Computed properties of K2NaPO4 (I-4)

This crystal was modelled from K2NaSbO4 (I-4) by replacing Sb by P.

The geometry is from PBEsol (VASP, 520 eV cutoff) under symmetry constraints. Single-point runs followed with the hybrid HSE06 (VASP) and MGGAC (VASP).

Computing times, on virtual CPUs of a shared Intel Xeon server
Method | k-points | One run
PBEsol (VASP) | 6×6×6 | not given
MGGAC (VASP) | 6×6×6 | not given
r2SCAN (GPAW) | 6×6×6 | 3.2 min on 4 CPUs
RS-DDH (VASP) | 3×3×3 | not given
HSE06 (VASP) | 3×3×3 | not given
HSE06+BSE (VASP) | 5×5×5 | not given
One run is the wall time to compute the 8-atom cell from scratch, at fixed geometry with those k-points, plus any analysis of its bands, orbitals and charges, which differs between methods. One run of RS-DDH (VASP) leaves out the run for its permittivity. The time of a method with +BSE in its name includes its semilocal bands and screening, but not the run whose gap it borrows.

A machine-learned potential finds that this structure, once disturbed, distorts and gains at least 5 meV per atom. The formation energy's elemental references include orthorhombic P. MGGAC is a meta-GGA whose exchange comes from a model hole and depends on the kinetic energy density alone.

The crystal is tetragonal (I-4). Its primitive cell in POSCAR format:
K2NaPO4
1.0
-2.9613 2.9613 3.5313
2.9613 -2.9613 3.5313
2.9613 2.9613 -3.5313
O Na K P
4 1 2 1
Direct
0.6994 0.2486 0.1973
0.4979 0.3006 0.5492
0.0513 0.5021 0.8027
0.7514 0.9487 0.4508
0.5 0.5 0
0 0 0
0.25 0.75 0.5
0.75 0.25 0.5

At 0 K, PBEsol finds it unstable against strain.

Property | Method and value
Band gap (eV) | PBEsol gives 4.14, HSE06 gives 5.94, MGGAC gives 5.32
Formation energy (eV/atom) | PBEsol gives −2.238
Volume per atom (Å³) | PBEsol gives 15.48
Harmonic-mean electron mass (m_e) | PBEsol gives 0.491, MGGAC gives 0.512
Long-wavelength refractive index | PBEsol gives 1.56
Highest TO phonon at Γ (cm⁻¹) | PBEsol gives 971

In PBEsol the gap is indirect; the valence edge is mainly O p; the conduction edge is mainly O s and K s. The hybrid RS-DDH in the program VASP disagrees on the band gap, giving 8.06 eV. The machine-learned potential MACE-MPA-0 has no result, as it relaxes the parent to another structure. Excitons were added by the Bethe-Salpeter equation (HSE06+BSE, in VASP), on PBEsol bands moved rigidly to the gap of HSE06. In tests, such excitons' binding energies lay up to 35% above those of published calculations. The ions are held still. In a polar crystal their screening weakens the real binding, at times severalfold if it is well under 1 eV. The equation's k-mesh and limited bands can put its refractive index 5% off, or 10% near the absorption edge. HSE06's gap is often 1 to 3 eV too narrow in a wide-gap crystal, and about 1 eV in a thin film, which puts the excitons too low by as much, and an index up to 15% too high. In HSE06+BSE, the lowest direct exciton's binding energy is 1.17 eV and the mean refractive index at 589 nm is 1.65. The binding energy counts from the smallest direct gap, and that exciton is dark or weak.